Relaxed structures: CdMnS2

A uniaxial stress strained CdMnS2 along [100]. Positive strain is tensile. Indices refer to the conventional cell of the ordered crystal (Cm). On the hexagonal axes of the simpler crystal in which Mn and Cd aren't told apart, [100] is of the type <10-10>. The atoms and the rest of the lattice relaxed, so that the only stress is the imposed one.

CdMnS2 (Cm), spin-polarized, relaxed in PBEsol (VASP):
{"group": "Cm", "cell": {"a": 6.952, "b": 12.051, "c": 6.545, "beta": 90.02}, "sites": [["Cd", "2a", 0.0055, 0, 0.501], ["Cd", "4b", 0.3305, 0.331, 0.9976], ["Mn", "2a", 0.3366, 0, 0.9999], ["Mn", "4b", 0.4983, 0.165, 0.5008], ["S", "2a", 0.0145, 0, 0.1136], ["S", "2a", 0.3483, 0, 0.6328], ["S", "4b", 0.3265, 0.3263, 0.611], ["S", "4b", 0.4923, 0.1593, 0.1359]]}

CdMnS2 (Cm), +0.8% uniaxial strain along [100], spin-polarized, relaxed in PBEsol (VASP):
{"group": "Cm", "cell": {"a": 7.007, "b": 12.006, "c": 6.53, "beta": 90.02}, "sites": [["Cd", "2a", 0.4943, 0.5, 0.4985], ["Cd", "4b", 0.1698, 0.169, 0.0019], ["Mn", "2a", 0.1639, 0.5, 0.9996], ["Mn", "4b", 0.0014, 0.335, 0.4987], ["S", "2a", 0.1534, 0.5, 0.3677], ["S", "2a", 0.4842, 0.5, 0.8869], ["S", "4b", 0.0061, 0.3407, 0.8646], ["S", "4b", 0.1749, 0.1737, 0.3895]]}

CdMnS2 (Cm), +1.6% uniaxial strain along [100], spin-polarized, relaxed in PBEsol (VASP):
{"group": "Cm", "cell": {"a": 7.063, "b": 11.961, "c": 6.515, "beta": 90.02}, "sites": [["Cd", "2a", 0.4941, 0.5, 0.498], ["Cd", "4b", 0.17, 0.169, 0.0014], ["Mn", "2a", 0.1643, 0.5, 0.999], ["Mn", "4b", 0.0011, 0.3349, 0.4981], ["S", "2a", 0.155, 0.5, 0.3682], ["S", "2a", 0.483, 0.5, 0.8875], ["S", "4b", 0.0045, 0.3408, 0.865], ["S", "4b", 0.1762, 0.1737, 0.3901]]}

CdMnS2 (Cm), +2.4% uniaxial strain along [100], spin-polarized, relaxed in PBEsol (VASP):
{"group": "Cm", "cell": {"a": 7.118, "b": 11.918, "c": 6.499, "beta": 90.0}, "sites": [["Cd", "2a", 0.494, 0.5, 0.4975], ["Cd", "4b", 0.1701, 0.169, 0.0009], ["Mn", "2a", 0.1645, 0.5, 0.9984], ["Mn", "4b", 0.0009, 0.3349, 0.4975], ["S", "2a", 0.1567, 0.5, 0.3688], ["S", "2a", 0.4817, 0.5, 0.8881], ["S", "4b", 0.0029, 0.3408, 0.8655], ["S", "4b", 0.1776, 0.1738, 0.3907]]}

CdMnS2 (Cm), +2.4% uniaxial strain along [100], other dimensions held, spin-polarized, relaxed in PBEsol (VASP):
{"group": "Cm", "cell": {"a": 7.118, "b": 12.051, "c": 6.545, "beta": 90.03}, "sites": [["Cd", "2a", 0.4943, 0.5, 0.4977], ["Cd", "4b", 0.1699, 0.1689, 0.0008], ["Mn", "2a", 0.1644, 0.5, 0.9987], ["Mn", "4b", 0.001, 0.3349, 0.498], ["S", "2a", 0.1551, 0.5, 0.3688], ["S", "2a", 0.4831, 0.5, 0.8877], ["S", "4b", 0.0045, 0.3407, 0.8656], ["S", "4b", 0.1761, 0.1737, 0.3901]]}
